Relaxed structures: UPtSn

Films of UPtSn with (10-10) faces were cut to different thicknesses. Each has the bulk's composition, and bare surfaces. Indices refer to the conventional cell of the ordered crystal (P-62m). The in-plane lattice was held at the bulk's, and all atoms relaxed.

The (10-10) surface of UPtSn (P-62m), 19.0 Å film, spin-polarized, relaxed in PBEsol:
27
Lattice="7.3011 0 0 0 4.1439 0 0 0 30.8983" pbc="T T F"
U 5.426 2.072 6.824
Sn 2.801 0 7.155
Pt 0.071 0 7.255
U 0.629 2.072 9.138
Pt 3.539 2.072 9.108
Sn 5.418 0 9.226
Sn 2.694 0 10.697
Pt 7.286 0 11.241
U 5.104 2.072 11.781
U 1.497 2.072 12.803
Pt 3.614 0 13.334
Sn 6.348 0 13.851
Sn 1.83 0 15.449
U 4.246 2.072 15.449
Pt 7.286 2.072 15.449
Sn 6.348 0 17.048
Pt 3.614 0 17.564
U 1.497 2.072 18.095
U 5.104 2.072 19.117
Pt 7.286 0 19.657
Sn 2.694 0 20.202
Sn 5.418 0 21.673
U 0.629 2.072 21.76
Pt 3.539 2.072 21.79
Pt 0.071 0 23.643
Sn 2.801 0 23.743
U 5.426 2.072 24.074
